Relaxed structures: Mg11YCu

The amount of Li in Mg11YCu was varied, by putting it in place of one Mg atom (next to 1 Cu, 9 Mg and 2 Y) in cells of 52, 26 and 13 atoms. In each cell the atoms and the lattice relaxed.

Mg11YCu (C2/m), relaxed in r2SCAN+D3(BJ)-ATM:
{"group": "C2/m", "cell": {"a": 5.688, "b": 14.093, "c": 7.557, "beta": 110.87}, "sites": [["Cu", "2d", 0, 0.5, 0.5], ["Mg", "2c", 0, 0, 0.5], ["Mg", "4e", 0.25, 0.25, 0], ["Mg", "8j", 0.097, 0.3972, 0.219], ["Mg", "8j", 0.1853, 0.1702, 0.3567], ["Y", "2a", 0, 0, 0]]}

Mg11YCu (C2/m), relaxed in HSE06:
{"group": "C2/m", "cell": {"a": 5.772, "b": 14.2, "c": 7.641, "beta": 111.04}, "sites": [["Cu", "2d", 0, 0.5, 0.5], ["Mg", "2c", 0, 0, 0.5], ["Mg", "4e", 0.25, 0.25, 0], ["Mg", "8j", 0.097, 0.3969, 0.2184], ["Mg", "8j", 0.1847, 0.1701, 0.3553], ["Y", "2a", 0, 0, 0]]}

Li substituting for Mg (next to 1 Cu, 9 Mg and 2 Y) in Mg11YCu (C2/m), 2.27% Li, relaxed in r2SCAN:
52
Lattice="5.5742 7.1335 -7.0521 5.5784 -7.1181 -7.0331 -11.4699 0.0034 0.0169" pbc="T T T"
Mg 8.262 -1.437 -12.551
Mg 2.485 1.356 -12.593
Li 2.517 -1.496 -12.495
Mg 8.246 1.486 -12.537
Mg -0.171 -2.351 -11.556
Mg 5.555 -2.404 -11.553
Mg -0.207 2.418 -11.557
Mg 5.497 2.41 -11.567
Mg 4.046 -0.023 -10.596
Cu 6.924 0.006 -10.573
Mg -1.674 0.02 -10.542
Cu 1.201 0.02 -10.513
Mg 2.594 -2.399 -9.566
Mg 2.61 2.401 -9.577
Mg -3.117 -2.401 -9.541
Mg -3.116 2.438 -9.529
Mg 5.609 -1.451 -8.581
Mg -0.13 -1.443 -8.555
Mg -0.139 1.488 -8.561
Mg 5.612 1.471 -8.593
Mg 1.284 3.572 -7.051
Mg -4.461 -3.566 -7.02
Mg -1.593 -3.576 -7.011
Mg 4.14 -3.554 -7.037
Mg 1.275 -3.547 -7.024
Y -3.031 0.01 -7.028
Y 2.702 0.004 -7.046
Mg -4.443 3.595 -7.013
Mg -1.586 3.632 -6.993
Mg 4.157 3.584 -7.048
Mg -5.934 -1.452 -5.49
Mg -0.207 -1.454 -5.487
Mg -5.927 1.471 -5.501
Mg -0.199 1.47 -5.505
Mg -2.94 -2.413 -4.511
Mg 2.807 -2.404 -4.505
Mg -2.929 2.404 -4.518
Mg 2.802 2.421 -4.542
Cu -7.251 0.012 -3.514
Mg -4.389 0.004 -3.508
Cu -1.508 0.009 -3.505
Mg 1.357 0.005 -3.521
Mg -5.853 -2.401 -2.499
Mg -0.081 -2.412 -2.511
Mg -5.822 2.435 -2.52
Mg -0.107 2.414 -2.522
Mg -8.56 1.493 -1.561
Mg -2.828 -1.462 -1.543
Mg -8.569 -1.412 -1.464
Mg -2.838 1.464 -1.533
Y -5.711 0.013 -0.004
Y -0.03 0.01 -0.027

Li substituting for Mg (next to 1 Cu, 9 Mg and 2 Y) in Mg11YCu (C2/m), 2.27% Li, relaxed in PBEsol:
52
Lattice="5.5651 7.1008 -7.0107 5.569 -7.0852 -6.992 -11.4488 0.0031 0.0185" pbc="T T T"
Mg 8.249 -1.427 -12.482
Mg 2.474 1.316 -12.539
Mg 8.233 1.475 -12.466
Li 2.517 -1.498 -12.417
Mg 5.551 -2.383 -11.49
Mg -0.151 -2.32 -11.492
Mg -0.197 2.392 -11.49
Mg 5.494 2.387 -11.5
Mg -1.672 0.018 -10.476
Mg 4.042 -0.027 -10.541
Cu 6.914 0.005 -10.509
Cu 1.204 0.016 -10.445
Mg -3.113 -2.384 -9.479
Mg 2.585 -2.378 -9.508
Mg -3.112 2.416 -9.467
Mg 2.604 2.377 -9.524
Mg -0.131 -1.433 -8.496
Mg 5.602 -1.441 -8.526
Mg -0.138 1.477 -8.505
Mg 5.604 1.46 -8.54
Mg -4.452 -3.553 -6.974
Mg -1.589 -3.566 -6.961
Mg 1.274 -3.529 -6.98
Mg 4.133 -3.536 -6.995
Y -3.026 0.007 -6.985
Y 2.697 0.003 -7.004
Mg -4.434 3.584 -6.97
Mg 1.283 3.555 -7.013
Mg 4.151 3.568 -7.007
Mg -1.58 3.621 -6.949
Mg -5.924 -1.441 -5.461
Mg -0.21 -1.443 -5.457
Mg -5.917 1.46 -5.474
Mg -0.2 1.458 -5.477
Mg -2.931 -2.39 -4.485
Mg 2.808 -2.383 -4.474
Mg -2.921 2.388 -4.494
Mg 2.8 2.4 -4.523
Cu -7.239 0.012 -3.492
Mg -4.383 0.007 -3.486
Cu -1.503 0.011 -3.481
Mg 1.354 0.004 -3.499
Mg -5.851 -2.379 -2.482
Mg -0.084 -2.393 -2.495
Mg -5.814 2.421 -2.504
Mg -0.112 2.396 -2.506
Mg -8.542 1.492 -1.556
Mg -2.822 -1.45 -1.529
Mg -2.833 1.456 -1.519
Mg -8.552 -1.386 -1.431
Y -5.696 0.015 -0.005
Y -0.038 0.011 -0.034

Li substituting for Mg (next to 1 Cu, 9 Mg and 2 Y) in Mg11YCu (C2/m), 2.27% Li, relaxed in r2SCAN+D3(BJ)-ATM:
52
Lattice="5.5279 7.1037 -7.0036 5.5314 -7.0863 -6.9833 -11.3813 0.0028 0.011" pbc="T T T"
Mg 8.19 -1.429 -12.466
Mg 2.459 1.35 -12.513
Mg 8.175 1.481 -12.452
Li 2.489 -1.488 -12.412
Mg 5.501 -2.397 -11.471
Mg -0.179 -2.346 -11.478
Mg -0.214 2.413 -11.48
Mg 5.445 2.405 -11.486
Mg -1.666 0.02 -10.475
Cu 1.185 0.019 -10.45
Mg 4.009 -0.022 -10.526
Cu 6.866 0.007 -10.499
Mg -3.094 -2.393 -9.48
Mg 2.574 -2.391 -9.505
Mg -3.093 2.432 -9.469
Mg 2.59 2.396 -9.515
Mg -0.134 -1.435 -8.497
Mg 5.561 -1.443 -8.519
Mg -0.142 1.482 -8.504
Mg 5.564 1.465 -8.532
Mg -1.583 -3.561 -6.965
Mg -4.428 -3.548 -6.975
Mg 1.263 -3.529 -6.977
Mg 4.106 -3.539 -6.988
Y -3.012 0.01 -6.984
Y 2.678 0.005 -6.997
Mg -4.411 3.58 -6.969
Mg 1.271 3.556 -7.005
Mg 4.123 3.57 -7
Mg -1.576 3.62 -6.947
Mg -5.892 -1.445 -5.458
Mg -0.208 -1.446 -5.453
Mg -5.884 1.464 -5.47
Mg -0.2 1.463 -5.471
Mg -2.922 -2.405 -4.481
Mg 2.78 -2.397 -4.471
Mg -2.912 2.398 -4.488
Mg 2.775 2.414 -4.51
Cu -7.197 0.011 -3.494
Mg -4.357 0.004 -3.488
Cu -1.499 0.009 -3.485
Mg 1.345 0.005 -3.498
Mg -5.807 -2.393 -2.487
Mg -0.078 -2.404 -2.495
Mg -5.775 2.428 -2.508
Mg -0.104 2.406 -2.506
Mg -8.495 1.487 -1.555
Mg -2.807 -1.456 -1.532
Mg -8.504 -1.403 -1.453
Mg -2.817 1.457 -1.522
Y -5.67 0.011 -0.006
Y -0.028 0.009 -0.024

Li substituting for Mg (next to 1 Cu, 9 Mg and 2 Y) in Mg11YCu (C2/m), 2.27% Li, relaxed in HSE06:
52
Lattice="5.641 7.1538 -7.0651 5.6458 -7.1388 -7.0462 -11.5875 0.0039 0.0331" pbc="T T T"
Mg 8.371 -1.443 -12.58
Mg 2.53 1.35 -12.618
Mg 8.354 1.491 -12.563
Li 2.567 -1.508 -12.512
Mg 5.631 -2.405 -11.581
Mg -0.151 -2.349 -11.575
Mg -0.191 2.418 -11.573
Mg 5.573 2.411 -11.591
Mg 4.105 -0.026 -10.614
Cu 7.009 0.005 -10.592
Mg -1.676 0.018 -10.547
Cu 1.233 0.018 -10.519
Mg 2.632 -2.402 -9.569
Mg 2.651 2.402 -9.58
Mg -3.137 -2.406 -9.535
Mg -3.133 2.439 -9.521
Mg 5.675 -1.457 -8.59
Mg -0.123 -1.449 -8.554
Mg -0.134 1.494 -8.56
Mg 5.679 1.478 -8.602
Y 2.74 0.001 -7.055
Mg 1.304 3.585 -7.06
Mg 4.209 3.594 -7.059
Mg -4.499 -3.579 -7.017
Mg -1.601 -3.585 -7.012
Mg 1.296 -3.56 -7.03
Mg 4.19 -3.562 -7.049
Y -3.051 0.009 -7.027
Mg -4.48 3.611 -7.011
Mg -1.594 3.644 -6.995
Mg -5.984 -1.459 -5.491
Mg -0.199 -1.46 -5.496
Mg -5.976 1.477 -5.505
Mg -0.191 1.477 -5.515
Mg 2.836 2.425 -4.561
Mg -2.963 -2.415 -4.518
Mg 2.843 -2.41 -4.517
Mg -2.955 2.412 -4.526
Cu -7.323 0.011 -3.509
Mg -4.429 0.005 -3.505
Cu -1.516 0.01 -3.503
Mg 1.375 0.004 -3.525
Mg -5.912 -2.403 -2.483
Mg -0.078 -2.416 -2.504
Mg -5.877 2.44 -2.505
Mg -0.107 2.419 -2.517
Mg -2.858 -1.468 -1.534
Mg -8.649 1.504 -1.548
Mg -2.869 1.471 -1.524
Mg -8.658 -1.411 -1.435
Y -5.764 0.014 0.006
Y -0.036 0.011 -0.03

Li substituting for Mg (next to 1 Cu, 9 Mg and 2 Y) in Mg11YCu (C2/m), 4.55% Li, relaxed in r2SCAN:
26
Lattice="-3.0032 0.0189 -7.0791 -2.8332 7.1408 -0.0203 8.3215 0.0156 -7.0712" pbc="T T T"
Mg 5.427 2.439 -11.625
Mg 2.643 4.786 -11.633
Mg 3.984 0.029 -10.605
Cu 6.825 0.025 -10.581
Mg 2.568 2.471 -9.623
Mg -0.283 4.734 -9.62
Mg -0.166 1.508 -8.659
Mg 5.53 1.499 -8.618
Mg -2.978 5.742 -8.593
Mg 2.682 5.7 -8.631
Y 2.67 0.027 -7.089
Mg -4.402 3.626 -7.077
Mg 1.244 3.561 -7.075
Mg 4.088 3.612 -7.075
Y 5.463 7.155 -7.113
Mg -1.584 3.632 -7.047
Mg -0.234 1.361 -5.591
Mg 5.46 1.487 -5.53
Li -3.026 5.645 -5.52
Mg 2.618 5.696 -5.54
Mg 2.725 2.433 -4.555
Mg -0.065 4.708 -4.538
Mg -1.521 7.113 -3.602
Cu 4.154 0.011 -3.54
Mg -2.93 4.718 -2.57
Mg -0.089 2.42 -2.546

Li substituting for Mg (next to 1 Cu, 9 Mg and 2 Y) in Mg11YCu (C2/m), 4.55% Li, relaxed in PBEsol:
26
Lattice="-3.0027 0.0198 -7.037 -2.8259 7.1123 -0.0239 8.2927 0.0164 -7.0175" pbc="T T T"
Mg 2.637 4.786 -11.561
Mg 5.405 2.42 -11.55
Mg 3.961 0.032 -10.531
Cu 3.974 7.136 -10.527
Mg 2.549 2.458 -9.559
Mg -0.298 4.727 -9.556
Mg -0.178 1.509 -8.608
Mg 5.509 1.489 -8.553
Mg 2.664 5.683 -8.568
Mg -2.978 5.739 -8.52
Y 5.433 7.124 -7.069
Y 2.657 0.03 -7.043
Mg 1.236 3.539 -7.024
Mg -4.396 3.615 -7.038
Mg -1.584 3.625 -6.997
Mg 4.072 3.602 -7.026
Mg -0.249 1.324 -5.576
Mg 5.438 1.477 -5.494
Li -3.022 5.616 -5.484
Mg 2.6 5.68 -5.506
Mg 2.714 2.415 -4.527
Mg -0.067 4.699 -4.505
Mg -1.519 7.083 -3.587
Cu 4.141 0.014 -3.507
Mg -2.927 4.708 -2.56
Mg -0.094 2.398 -2.533

Li substituting for Mg (next to 1 Cu, 9 Mg and 2 Y) in Mg11YCu (C2/m), 4.55% Li, relaxed in r2SCAN+D3(BJ)-ATM:
26
Lattice="-2.9851 0.0182 -7.0319 -2.8174 7.1014 -0.019 8.2679 0.0115 -7.0226" pbc="T T T"
Mg 2.624 4.754 -11.553
Mg 5.389 2.425 -11.545
Mg 3.958 0.026 -10.533
Cu 3.962 7.12 -10.534
Mg 2.55 2.456 -9.558
Mg -0.282 4.703 -9.554
Mg -0.169 1.499 -8.599
Mg 5.494 1.486 -8.558
Mg 2.662 5.665 -8.571
Mg -2.963 5.709 -8.532
Y 5.428 7.11 -7.06
Y 2.65 0.023 -7.041
Mg 1.234 3.539 -7.026
Mg -4.376 3.607 -7.028
Mg -1.576 3.613 -6.996
Mg 4.06 3.588 -7.027
Mg -0.233 1.352 -5.555
Mg 5.426 1.476 -5.493
Li -3.009 5.613 -5.483
Mg 2.599 5.661 -5.502
Mg 2.706 2.42 -4.522
Mg -0.07 4.678 -4.505
Mg -1.514 7.071 -3.579
Cu 4.127 0.009 -3.514
Mg -2.913 4.69 -2.555
Mg -0.088 2.407 -2.529

Li substituting for Mg (next to 1 Cu, 9 Mg and 2 Y) in Mg11YCu (C2/m), 4.55% Li, relaxed in HSE06:
26
Lattice="-3.0236 0.0182 -7.1003 -2.8449 7.1759 -0.0227 8.363 0.0208 -7.0859" pbc="T T T"
Mg 5.445 2.457 -11.663
Mg 2.654 4.813 -11.671
Mg 4.002 0.033 -10.634
Cu 4.013 7.202 -10.634
Mg 2.583 2.485 -9.64
Mg -0.286 4.762 -9.64
Mg -0.177 1.52 -8.677
Mg 5.556 1.51 -8.632
Mg 2.695 5.732 -8.648
Mg -3 5.778 -8.6
Y 2.679 0.03 -7.108
Mg -4.429 3.645 -7.098
Mg 1.248 3.581 -7.096
Mg 4.109 3.635 -7.093
Mg -1.594 3.655 -7.064
Y 5.492 7.194 -7.13
Mg -0.237 1.359 -5.622
Mg 2.631 5.728 -5.561
Mg 5.488 1.498 -5.549
Li -3.039 5.669 -5.542
Mg 2.728 2.45 -4.573
Mg -0.071 4.731 -4.555
Mg -1.525 7.147 -3.618
Cu 4.176 0.015 -3.543
Mg -2.936 4.74 -2.575
Mg -0.085 2.429 -2.546

Li substituting for Mg (next to 1 Cu, 9 Mg and 2 Y) in Mg11YCu (C2/m), 9.09% Li, relaxed in r2SCAN:
13
Lattice="5.6679 -0.017 -0.0308 -2.7051 -0.0204 7.1284 2.8553 -7.0583 0.0137" pbc="T T T"
Mg 1.447 -3.519 0.031
Mg 4.279 -3.473 0.041
Mg 5.626 -5.715 1.496
Li 2.808 -1.508 1.577
Mg 2.943 -4.692 2.534
Mg 0.182 -2.385 2.562
Mg 4.291 -0.063 3.494
Cu 4.335 -7.065 3.59
Mg 5.719 -4.683 4.55
Mg 2.855 -2.433 4.559
Mg 2.99 -5.59 5.54
Mg 0.153 -1.44 5.601
Y 5.803 -7.084 7.075

Li substituting for Mg (next to 1 Cu, 9 Mg and 2 Y) in Mg11YCu (C2/m), 9.09% Li, relaxed in PBEsol:
13
Lattice="5.663 -0.0163 -0.0307 -2.7029 -0.0229 7.0816 2.8522 -7.0165 0.0159" pbc="T T T"
Mg 1.452 -3.505 0.037
Mg 4.281 -3.441 0.05
Mg 5.611 -5.711 1.468
Li 2.805 -1.506 1.571
Mg 2.947 -4.676 2.514
Mg 0.197 -2.352 2.544
Mg 4.287 -0.066 3.466
Cu 4.334 -7.024 3.576
Mg 5.71 -4.663 4.519
Mg 2.843 -2.408 4.53
Mg 2.984 -5.552 5.5
Mg 0.148 -1.419 5.586
Y 5.79 -7.043 7.024

Li substituting for Mg (next to 1 Cu, 9 Mg and 2 Y) in Mg11YCu (C2/m), 9.09% Li, relaxed in r2SCAN+D3(BJ)-ATM:
13
Lattice="5.6294 -0.0178 -0.0323 -2.6889 -0.021 7.0865 2.837 -7.0154 0.0139" pbc="T T T"
Mg 1.439 -3.496 0.032
Mg 4.251 -3.449 0.041
Mg 5.589 -5.68 1.483
Li 2.787 -1.501 1.568
Mg 2.923 -4.658 2.519
Mg 0.178 -2.376 2.548
Mg 4.261 -0.066 3.468
Cu 4.305 -7.025 3.562
Mg 5.681 -4.655 4.523
Mg 2.837 -2.421 4.53
Mg 2.968 -5.556 5.507
Mg 0.149 -1.431 5.57
Y 5.763 -7.044 7.036

Li substituting for Mg (next to 1 Cu, 9 Mg and 2 Y) in Mg11YCu (C2/m), 9.09% Li, relaxed in HSE06:
13
Lattice="5.7074 -0.0163 -0.0322 -2.7255 -0.0227 7.164 2.8743 -7.0709 0.0151" pbc="T T T"
Mg 1.458 -3.526 0.034
Mg 4.311 -3.471 0.044
Mg 5.666 -5.734 1.488
Li 2.829 -1.517 1.581
Mg 2.961 -4.697 2.537
Mg 0.185 -2.393 2.569
Mg 4.323 -0.066 3.504
Cu 4.365 -7.078 3.606
Mg 5.76 -4.694 4.584
Mg 2.873 -2.438 4.59
Mg 3.003 -5.595 5.571
Mg 0.146 -1.44 5.644
Y 5.838 -7.097 7.112
